Orthorhombic YSiNO2 from first principles

YSiNO2 was built from LuTiNO2 (Imma; itself made from LaTiNO2 by substitution) by replacing Ti by Si, then replacing Lu by Y.

Method
HSE06: hybrid DFT (VASP), gave the structure
r2SCAN: meta-GGA DFT (VASP), relaxed for itself
SevenNet-l3i5: machine-learned potential, relaxed for itself
LAK: meta-GGA DFT (VASP), at the HSE06 geometry

Computing times, on virtual CPUs of a shared Intel Xeon server
Method | k-points | One run
HSE06 (VASP) | 3×3×3 | 6.1 min on 8 CPUs
r2SCAN (VASP) | 7×7×7 | 4.9 min on 1 CPU
LAK (VASP) | 7×7×7 | 5.4 min on 1 CPU
TM (VASP) | 7×7×7 | 5.5 min on 1 CPU
PBE0 (VASP) | 3×3×3 | 5.2 min on 8 CPUs
SevenNet-l3i5 | n/a | under 1 s on 1 CPU
One run is the wall time to compute the 10-atom cell from scratch, at fixed geometry with those k-points, plus any analysis of its bands, orbitals and charges, which differs between methods. Semilocal runs correct the energies, forces and stresses of HSE06 (VASP) and PBE0 (VASP) for a coarse k-mesh, and a single run's time leaves them out.

A machine-learned potential finds that this structure, once disturbed, distorts and gains at least 16 meV per atom. The HSE06 k-mesh is coarse, which can put its gap about 0.05 eV off.

Structure
data_YSiNO2
_symmetry_space_group_name_H-M 'Imma'
_symmetry_Int_Tables_number 74
_cell_length_a 5.071
_cell_length_b 7.225
_cell_length_c 5.156
_cell_angle_alpha 90
_cell_angle_beta 90
_cell_angle_gamma 90
loop_
_atom_site_label
_atom_site_fract_x
_atom_site_fract_y
_atom_site_fract_z
N1 0 0.25 0.4403
O1 0.25 0.0325 0.75
Si1 0 0 0.5
Y1 0 0.75 0.0001

Y has 4 N at 2.27 to 2.89 and 4 O at 2.40 Å; Si has 2 N at 1.83 and 4 O at 1.82 Å.

Properties
Band gap (eV): HSE06 gives 3.81, r2SCAN gives 2.94, LAK gives 3.14
Formation energy (eV/atom): HSE06 gives −2.474, r2SCAN gives −2.598, SevenNet-l3i5 gives −2.267
Volume per atom (Å³): HSE06 gives 9.45, r2SCAN gives 9.55, SevenNet-l3i5 gives 9.71
Harmonic-mean electron mass (m_e): r2SCAN gives 0.579
Harmonic-mean hole mass (m_e): r2SCAN gives 0.62

In HSE06 the gap is direct; the valence edge is mainly N p; the conduction edge is mainly Y d.

Stability
At 0 K, SevenNet-l3i5 finds it unstable, with imaginary vibration at the zone centre (down to 162i cm⁻¹).